Relaxed structures: NbRu3

The amount of Al in NbRu3 was varied, by putting it in place of one Nb atom in cells of 32 and 16 atoms. In each cell the atoms and the lattice relaxed.

Al substituting for Nb in NbRu3 (Pm-3m), 12.5% Al, relaxed in r2SCAN:
{"group": "Pm-3m", "cell": {"a": 7.727}, "sites": [["Al", "1a", 0, 0, 0], ["Nb", "1b", 0.5, 0.5, 0.5], ["Nb", "3c", 0, 0.5, 0.5], ["Nb", "3d", 0, 0, 0.5], ["Ru", "12i", 0, 0.2465, 0.2465], ["Ru", "12j", 0.2504, 0.2504, 0.5]]}

Al substituting for Nb in NbRu3 (Pm-3m), 12.5% Al, relaxed in PBEsol:
{"group": "Pm-3m", "cell": {"a": 7.688}, "sites": [["Al", "1a", 0, 0, 0], ["Nb", "1b", 0.5, 0.5, 0.5], ["Nb", "3c", 0, 0.5, 0.5], ["Nb", "3d", 0, 0, 0.5], ["Ru", "12i", 0, 0.247, 0.247], ["Ru", "12j", 0.2503, 0.2503, 0.5]]}

Al substituting for Nb in NbRu3 (Pm-3m), 12.5% Al, relaxed in r2SCAN+SOC:
{"group": "Pm-3m", "cell": {"a": 7.728}, "sites": [["Al", "1a", 0, 0, 0], ["Nb", "1b", 0.5, 0.5, 0.5], ["Nb", "3c", 0, 0.5, 0.5], ["Nb", "3d", 0, 0, 0.5], ["Ru", "12i", 0, 0.2465, 0.2465], ["Ru", "12j", 0.2504, 0.2504, 0.5]]}

Al substituting for Nb in NbRu3 (Pm-3m), 12.5% Al, relaxed in HSE06:
{"group": "Pm-3m", "cell": {"a": 7.679}, "sites": [["Al", "1a", 0, 0, 0], ["Nb", "1b", 0.5, 0.5, 0.5], ["Nb", "3c", 0, 0.5, 0.5], ["Nb", "3d", 0, 0, 0.5], ["Ru", "12i", 0, 0.2462, 0.2462], ["Ru", "12j", 0.2506, 0.2506, 0.5]]}

Al substituting for Nb in NbRu3 (Pm-3m), 25% Al, relaxed in r2SCAN:
{"group": "Im-3m", "cell": {"a": 7.711}, "sites": [["Al", "2a", 0, 0, 0], ["Nb", "6b", 0, 0, 0.5], ["Ru", "24h", 0, 0.2459, 0.2459]]}

Al substituting for Nb in NbRu3 (Pm-3m), 25% Al, relaxed in PBEsol:
{"group": "Im-3m", "cell": {"a": 7.673}, "sites": [["Al", "2a", 0, 0, 0], ["Nb", "6b", 0, 0, 0.5], ["Ru", "24h", 0, 0.2468, 0.2468]]}

Al substituting for Nb in NbRu3 (Pm-3m), 25% Al, relaxed in r2SCAN+SOC:
{"group": "Im-3m", "cell": {"a": 7.712}, "sites": [["Al", "2a", 0, 0, 0], ["Nb", "6b", 0, 0, 0.5], ["Ru", "24h", 0, 0.2459, 0.2459]]}

Al substituting for Nb in NbRu3 (Pm-3m), 25% Al, relaxed in HSE06:
{"group": "Im-3m", "cell": {"a": 7.664}, "sites": [["Al", "2a", 0, 0, 0], ["Nb", "6b", 0, 0, 0.5], ["Ru", "24h", 0, 0.2453, 0.2453]]}

Al substituting for Nb in NbRu3 (Pm-3m), 25% Al, relaxed in HISS:
{"group": "Im-3m", "cell": {"a": 7.638}, "sites": [["Al", "2a", 0, 0, 0], ["Nb", "6b", 0, 0, 0.5], ["Ru", "24h", 0, 0.2452, 0.2452]]}
